NaAgGa2Te4 (I-4)

This crystal was built from AgGaTe2 (I-42d) by replacing 50% of the Ag by Na in an ordered pattern.

The geometry is from HSE06 (our DFT code, 420 eV cutoff) under symmetry constraints. Values from r2SCAN (our DFT code), the machine-learned potential MACE-MPA-0 and SCAN (VASP) follow a separate relaxation.

Computing times, on virtual CPUs of a shared AMD EPYC server
Method | k-points | One run
HSE06 (our DFT code) | 5×5×5 | 64 s on 6 CPUs
r2SCAN (our DFT code) | 5×5×5 | 79 s on 1 CPU
SCAN (VASP) | 5×5×5 | not given
TPSSh (VASP) | 3×3×3 | not given
MACE-MPA-0 | n/a | under 1 s on 1 CPU
One run is the wall time to compute the 8-atom cell from scratch, at fixed geometry with those k-points, plus any analysis of its bands, orbitals and charges, which differs between methods. Semilocal runs correct the energies, forces and stresses of TPSSh (VASP) for a coarse k-mesh, and a single run's time leaves them out.

Spin-orbit coupling is left out of the properties listed below, though the crystal holds Te.

The crystal is tetragonal, I-4 (No. 82), with a = 6.658 Å, c = 11.773 Å. Its sites are Ga 2d (1/2, 0, 1/4), 2b (0, 0, 1/2); Na 2c (0, 1/2, 1/4); Ag 2a (0, 0, 0); Te 8g (0.260, 0.213, 0.3800). Na has 4 Te at 3.00 Å; Ga has 4 Te at 2.63 to 2.65 Å; Ag has 4 Te at 2.86 Å.

Property | Method and value
Band gap (eV) | HSE06 gives 1.62, r2SCAN gives 1.19, SCAN gives 0.96
Formation energy (eV/atom) | HSE06 gives −0.538, r2SCAN gives −0.508, MACE-MPA-0 gives −0.450, SCAN gives −0.436
Volume per atom (Å³) | HSE06 gives 32.62, r2SCAN gives 32.42, MACE-MPA-0 gives 33.57, SCAN gives 32.03
Bulk modulus (GPa) | MACE-MPA-0 gives 28
Harmonic-mean electron mass (m_e) | r2SCAN gives 0.139, SCAN gives 0.113
Harmonic-mean hole mass (m_e) | r2SCAN gives 0.30, SCAN gives 0.26
Shear modulus (GPa) | MACE-MPA-0 gives 9
Debye temperature from elasticity (K) | MACE-MPA-0 gives 143

In HSE06 the gap is direct.

At 0 K, HSE06 finds no imaginary vibration at the zone centre, though PBEsol in our DFT code finds a vibration that is very soft or unstable.